Relaxed structures: MgNi2Te3

Biaxial strain was applied to MgNi2Te3 in the (0001) plane. Positive strain is tensile. The atoms and the rest of the lattice relaxed, so that the only stress is the imposed one.

MgNi2Te3 (P6322), relaxed in r2SCAN (our DFT code):
{"group": "P6_322", "cell": {"a": 7.102, "c": 5.743}, "sites": [["Mg", "2d", "1/3", "2/3", 0.75], ["Ni", "2b", 0, 0, 0.25], ["Ni", "2c", "1/3", "2/3", 0.25], ["Te", "6g", 0, 0.3195, 0.5]]}

MgNi2Te3 (P6322), relaxed in PBEsol+SOC (our DFT code):
{"group": "P6_322", "cell": {"a": 7.112, "c": 5.52}, "sites": [["Mg", "2c", "1/3", "2/3", 0.25], ["Ni", "2b", 0, 0, 0.25], ["Ni", "2d", "1/3", "2/3", 0.75], ["Te", "6g", 0, 0.3182, 0]]}

MgNi2Te3 (P6322), relaxed in HISS (our DFT code):
{"group": "P6_322", "cell": {"a": 7.053, "c": 5.682}, "sites": [["Mg", "2d", "1/3", "2/3", 0.75], ["Ni", "2b", 0, 0, 0.25], ["Ni", "2c", "1/3", "2/3", 0.25], ["Te", "6g", 0, 0.3179, 0.5]]}

MgNi2Te3 (P6322), relaxed in HSE06 (our DFT code):
{"group": "P6_322", "cell": {"a": 7.082, "c": 5.679}, "sites": [["Mg", "2d", "1/3", "2/3", 0.75], ["Ni", "2b", 0, 0, 0.25], ["Ni", "2c", "1/3", "2/3", 0.25], ["Te", "6g", 0, 0.3184, 0.5]]}

MgNi2Te3 (P6322), -1.6% biaxial strain in the (0001) plane, relaxed in r2SCAN (our DFT code):
{"group": "P6_322", "cell": {"a": 6.988, "c": 5.87}, "sites": [["Mg", "2c", "1/3", "2/3", 0.25], ["Ni", "2b", 0, 0, 0.25], ["Ni", "2d", "1/3", "2/3", 0.75], ["Te", "6g", 0, 0.3197, 0]]}

MgNi2Te3 (P6322), -1.6% biaxial strain in the (0001) plane, relaxed in PBEsol (VASP):
{"group": "P6_322", "cell": {"a": 7.001, "c": 5.625}, "sites": [["Mg", "2d", "1/3", "2/3", 0.75], ["Ni", "2b", 0, 0, 0.25], ["Ni", "2c", "1/3", "2/3", 0.25], ["Te", "6g", 0, 0.3183, 0.5]]}

MgNi2Te3 (P6322), -1.6% biaxial strain in the (0001) plane, relaxed in PBEsol+SOC (our DFT code):
{"group": "P6_322", "cell": {"a": 6.998, "c": 5.632}, "sites": [["Mg", "2d", "1/3", "2/3", 0.75], ["Ni", "2b", 0, 0, 0.25], ["Ni", "2c", "1/3", "2/3", 0.25], ["Te", "6g", 0, 0.3185, 0.5]]}

MgNi2Te3 (P6322), -1.6% biaxial strain in the (0001) plane, relaxed in HISS (our DFT code):
{"group": "P6_322", "cell": {"a": 6.94, "c": 5.803}, "sites": [["Mg", "2c", "1/3", "2/3", 0.25], ["Ni", "2b", 0, 0, 0.25], ["Ni", "2d", "1/3", "2/3", 0.75], ["Te", "6g", 0, 0.3183, 0]]}

MgNi2Te3 (P6322), -1.6% biaxial strain in the (0001) plane, relaxed in HSE06 (our DFT code):
{"group": "P6_322", "cell": {"a": 6.969, "c": 5.801}, "sites": [["Mg", "2d", "1/3", "2/3", 0.75], ["Ni", "2b", 0, 0, 0.25], ["Ni", "2c", "1/3", "2/3", 0.25], ["Te", "6g", 0, 0.3187, 0.5]]}

MgNi2Te3 (P6322), -0.8% biaxial strain in the (0001) plane, relaxed in r2SCAN (our DFT code):
{"group": "P6_322", "cell": {"a": 7.045, "c": 5.804}, "sites": [["Mg", "2d", "1/3", "2/3", 0.75], ["Ni", "2b", 0, 0, 0.25], ["Ni", "2c", "1/3", "2/3", 0.25], ["Te", "6g", 0, 0.3196, 0.5]]}

MgNi2Te3 (P6322), -0.8% biaxial strain in the (0001) plane, relaxed in PBEsol (VASP):
{"group": "P6_322", "cell": {"a": 7.058, "c": 5.567}, "sites": [["Mg", "2d", "1/3", "2/3", 0.75], ["Ni", "2b", 0, 0, 0.25], ["Ni", "2c", "1/3", "2/3", 0.25], ["Te", "6g", 0, 0.3182, 0.5]]}

MgNi2Te3 (P6322), -0.8% biaxial strain in the (0001) plane, relaxed in PBEsol+SOC (our DFT code):
{"group": "P6_322", "cell": {"a": 7.055, "c": 5.574}, "sites": [["Mg", "2d", "1/3", "2/3", 0.75], ["Ni", "2b", 0, 0, 0.25], ["Ni", "2c", "1/3", "2/3", 0.25], ["Te", "6g", 0, 0.3183, 0.5]]}

MgNi2Te3 (P6322), -0.8% biaxial strain in the (0001) plane, relaxed in HISS (our DFT code):
{"group": "P6_322", "cell": {"a": 6.996, "c": 5.741}, "sites": [["Mg", "2d", "1/3", "2/3", 0.75], ["Ni", "2b", 0, 0, 0.25], ["Ni", "2c", "1/3", "2/3", 0.25], ["Te", "6g", 0, 0.3181, 0.5]]}

MgNi2Te3 (P6322), -0.8% biaxial strain in the (0001) plane, relaxed in HSE06 (our DFT code):
{"group": "P6_322", "cell": {"a": 7.026, "c": 5.738}, "sites": [["Mg", "2c", "1/3", "2/3", 0.25], ["Ni", "2b", 0, 0, 0.25], ["Ni", "2d", "1/3", "2/3", 0.75], ["Te", "6g", 0, 0.3186, 0]]}

MgNi2Te3 (P6322), +0.8% biaxial strain in the (0001) plane, relaxed in r2SCAN (our DFT code):
{"group": "P6_322", "cell": {"a": 7.158, "c": 5.687}, "sites": [["Mg", "2c", "1/3", "2/3", 0.25], ["Ni", "2b", 0, 0, 0.25], ["Ni", "2d", "1/3", "2/3", 0.75], ["Te", "6g", 0, 0.3194, 0]]}

MgNi2Te3 (P6322), +0.8% biaxial strain in the (0001) plane, relaxed in PBEsol (VASP):
{"group": "P6_322", "cell": {"a": 7.172, "c": 5.461}, "sites": [["Mg", "2d", "1/3", "2/3", 0.75], ["Ni", "2b", 0, 0, 0.25], ["Ni", "2c", "1/3", "2/3", 0.25], ["Te", "6g", 0, 0.3179, 0.5]]}

MgNi2Te3 (P6322), +0.8% biaxial strain in the (0001) plane, relaxed in PBEsol+SOC (our DFT code):
{"group": "P6_322", "cell": {"a": 7.168, "c": 5.469}, "sites": [["Mg", "2d", "1/3", "2/3", 0.75], ["Ni", "2b", 0, 0, 0.25], ["Ni", "2c", "1/3", "2/3", 0.25], ["Te", "6g", 0, 0.318, 0.5]]}

MgNi2Te3 (P6322), +0.8% biaxial strain in the (0001) plane, relaxed in HISS (our DFT code):
{"group": "P6_322", "cell": {"a": 7.109, "c": 5.627}, "sites": [["Mg", "2c", "1/3", "2/3", 0.25], ["Ni", "2b", 0, 0, 0.25], ["Ni", "2d", "1/3", "2/3", 0.75], ["Te", "6g", 0, 0.3177, 0]]}

MgNi2Te3 (P6322), +0.8% biaxial strain in the (0001) plane, relaxed in HSE06 (our DFT code):
{"group": "P6_322", "cell": {"a": 7.139, "c": 5.624}, "sites": [["Mg", "2d", "1/3", "2/3", 0.75], ["Ni", "2b", 0, 0, 0.25], ["Ni", "2c", "1/3", "2/3", 0.25], ["Te", "6g", 0, 0.3182, 0.5]]}

MgNi2Te3 (P6322), +1.6% biaxial strain in the (0001) plane, relaxed in r2SCAN (our DFT code):
{"group": "P6_322", "cell": {"a": 7.215, "c": 5.634}, "sites": [["Mg", "2d", "1/3", "2/3", 0.75], ["Ni", "2b", 0, 0, 0.25], ["Ni", "2c", "1/3", "2/3", 0.25], ["Te", "6g", 0, 0.3193, 0.5]]}

MgNi2Te3 (P6322), +1.6% biaxial strain in the (0001) plane, relaxed in PBEsol (VASP):
{"group": "P6_322", "cell": {"a": 7.229, "c": 5.414}, "sites": [["Mg", "2d", "1/3", "2/3", 0.75], ["Ni", "2b", 0, 0, 0.25], ["Ni", "2c", "1/3", "2/3", 0.25], ["Te", "6g", 0, 0.3176, 0.5]]}

MgNi2Te3 (P6322), +1.6% biaxial strain in the (0001) plane, relaxed in PBEsol+SOC (our DFT code):
{"group": "P6_322", "cell": {"a": 7.225, "c": 5.421}, "sites": [["Mg", "2d", "1/3", "2/3", 0.75], ["Ni", "2b", 0, 0, 0.25], ["Ni", "2c", "1/3", "2/3", 0.25], ["Te", "6g", 0, 0.3178, 0.5]]}

MgNi2Te3 (P6322), +1.6% biaxial strain in the (0001) plane, relaxed in HISS (our DFT code):
{"group": "P6_322", "cell": {"a": 7.166, "c": 5.577}, "sites": [["Mg", "2d", "1/3", "2/3", 0.75], ["Ni", "2b", 0, 0, 0.25], ["Ni", "2c", "1/3", "2/3", 0.25], ["Te", "6g", 0, 0.3174, 0.5]]}

MgNi2Te3 (P6322), +1.6% biaxial strain in the (0001) plane, relaxed in HSE06 (our DFT code):
{"group": "P6_322", "cell": {"a": 7.196, "c": 5.573}, "sites": [["Mg", "2d", "1/3", "2/3", 0.75], ["Ni", "2b", 0, 0, 0.25], ["Ni", "2c", "1/3", "2/3", 0.25], ["Te", "6g", 0, 0.318, 0.5]]}

MgNi2Te3 (P6322), +1.6% biaxial strain in the (0001) plane, other dimensions held, relaxed in r2SCAN (our DFT code):
{"group": "P6_322", "cell": {"a": 7.215, "c": 5.743}, "sites": [["Mg", "2d", "1/3", "2/3", 0.75], ["Ni", "2b", 0, 0, 0.25], ["Ni", "2c", "1/3", "2/3", 0.25], ["Te", "6g", 0, 0.3189, 0.5]]}

MgNi2Te3 (P6322), +1.6% biaxial strain in the (0001) plane, other dimensions held, relaxed in PBEsol (VASP):
{"group": "P6_322", "cell": {"a": 7.229, "c": 5.512}, "sites": [["Mg", "2d", "1/3", "2/3", 0.75], ["Ni", "2b", 0, 0, 0.25], ["Ni", "2c", "1/3", "2/3", 0.25], ["Te", "6g", 0, 0.3171, 0.5]]}

MgNi2Te3 (P6322), +1.6% biaxial strain in the (0001) plane, other dimensions held, relaxed in PBEsol+SOC (our DFT code):
{"group": "P6_322", "cell": {"a": 7.225, "c": 5.52}, "sites": [["Mg", "2d", "1/3", "2/3", 0.75], ["Ni", "2b", 0, 0, 0.25], ["Ni", "2c", "1/3", "2/3", 0.25], ["Te", "6g", 0, 0.3173, 0.5]]}

MgNi2Te3 (P6322), +1.6% biaxial strain in the (0001) plane, other dimensions held, relaxed in HISS (our DFT code):
{"group": "P6_322", "cell": {"a": 7.166, "c": 5.682}, "sites": [["Mg", "2d", "1/3", "2/3", 0.75], ["Ni", "2b", 0, 0, 0.25], ["Ni", "2c", "1/3", "2/3", 0.25], ["Te", "6g", 0, 0.3171, 0.5]]}

MgNi2Te3 (P6322), +1.6% biaxial strain in the (0001) plane, other dimensions held, relaxed in HSE06 (our DFT code):
{"group": "P6_322", "cell": {"a": 7.196, "c": 5.679}, "sites": [["Mg", "2d", "1/3", "2/3", 0.75], ["Ni", "2b", 0, 0, 0.25], ["Ni", "2c", "1/3", "2/3", 0.25], ["Te", "6g", 0, 0.3177, 0.5]]}
